Orthorhombic Cu4AgCl5 from first principles

Cu4AgCl5 was derived from Na4AgCl5 (Immm) by replacing Na by Cu.

How was it computed?
Structure relaxed by PBE in the program VASP. Relaxed separately: the machine-learned potential PET-OMat-S.

Computing times, on virtual CPUs of a shared server
Method | k-points | One run
PBE (VASP) | 8×8×8 | 3.8 min on 4 CPUs
PET-OMat-S | n/a | under 1 s on 1 CPU
One run is the wall time to compute the 10-atom cell from scratch, at fixed geometry with those k-points, plus any analysis of its bands, orbitals and charges, which differs between methods.

A machine-learned potential finds that this structure, once disturbed, distorts and gains at least 140 meV per atom. The density of states is a broadened average over interpolated bands, and can be 20% or more from the value at the Fermi level itself. The orbitals' densities at the program's own Fermi level add up to more than the PBE density of states. Two such values in three are over 10% too low, and some by half.

Where are the atoms?
data_Cu4AgCl5
_symmetry_space_group_name_H-M 'Immm'
_symmetry_Int_Tables_number 71
_cell_length_a 3.552
_cell_length_b 5.712
_cell_length_c 18.154
_cell_angle_alpha 90
_cell_angle_beta 90
_cell_angle_gamma 90
loop_
_atom_site_label
_atom_site_fract_x
_atom_site_fract_y
_atom_site_fract_z
Cu1 0 0 0.3992
Cu2 0 0 0.2068
Cl1 0 0.5 0.1958
Cl2 0.5 0 0.1152
Cl3 0 0.5 0
Ag1 0 0 0

What is known of its stability?
At 0 K, PET-OMat-S finds it unstable, with imaginary vibration at the zone centre (down to 134i cm⁻¹).

What does the calculation predict?
Method | Formation energy (eV/atom) | Volume per atom (Å³) | Density of states at E_F (states/eV per atom)
PBE | −0.267 | 18.42 | 0.05
PET-OMat-S | −0.386 | 18.01 | n/a

It has no band gap in PBE, and the states at the Fermi level are mainly Cu d. Local-orbital PW91 in the program SIESTA disagrees on the band gap, giving 0.28 eV.